Computed properties of LaScH2ClI3 (P3m1)

This crystal was derived from Y2H2ClI3 (P3m1) by making a 2 + 2 superlattice of Y and Lu (0001) planes, then replacing Lu by Sc, then replacing Y by La.

Structure relaxed by HSE06+D3 in the program VASP. Relaxed separately: r2SCAN+D3(BJ) (our DFT code) and the machine-learned potential MACE-MPA-0+D3(BJ).

Computing times, on virtual CPUs of a shared AMD EPYC server
Method | k-points | One run
HSE06+D3 (VASP) | 4×4×1 | not given
r2SCAN+D3(BJ) (our DFT code) | 8×8×1 | 89 s on 1 CPU
r2SCAN (VASP) | 8×8×1 | not given
MACE-MPA-0+D3(BJ) | n/a | under 1 s on 1 CPU
One run is the wall time to compute the 16-atom cell from scratch, at fixed geometry with those k-points, plus any analysis of its bands, orbitals and charges, which differs between methods. Semilocal runs correct the energies, forces and stresses of HSE06+D3 (VASP) for a coarse k-mesh, and a single run's time leaves them out.

Spin-orbit coupling is left out of the properties listed below, though the crystal holds I. The formation energy's elemental references include the I2 molecule. HSE06+D3 (VASP): In tests on layered crystals, this functional mostly had a layer's own lattice within 1%, but put the layers 2 to 3% too far apart. The HSE06+D3 k-mesh is coarse, which can put its gap about 0.05 eV off.

The crystal is trigonal (P3m1). Its primitive cell in extended XYZ format, in Å:
16
Lattice="3.9549 0 0 -1.9774 3.425 0 0 0 30.2124" pbc="T T T"
H 0 2.283 7.16
H 0 2.283 22.565
H 1.977 1.142 0.199
H 1.977 1.142 15.053
Cl 1.977 1.142 5.589
Cl 1.977 1.142 20.715
Sc 0 0 0.202
Sc 0 0 7.11
La 0 0 15.055
La 0 0 22.495
I 0 2.283 2.156
I 0 2.283 17.311
I 0 2.283 12.793
I 0 2.283 28.454
I 1.977 1.142 9.099
I 1.977 1.142 24.76

At 0 K, rVV10 in our DFT code finds no imaginary vibration at the zone centre.

Band gap (eV): HSE06+D3 gives 2.73, r2SCAN+D3(BJ) gives 2.05
Formation energy (eV/atom): r2SCAN+D3(BJ) gives −1.581, MACE-MPA-0+D3(BJ) gives −1.523
Volume per atom (Å³): HSE06+D3 gives 25.58, r2SCAN+D3(BJ) gives 25.12, MACE-MPA-0+D3(BJ) gives 24.22
Bulk modulus (GPa): MACE-MPA-0+D3(BJ) gives 28

In HSE06+D3 the conduction edge is mainly Sc d. mTASK in the program VASP has no result, as it failed a test of convergence.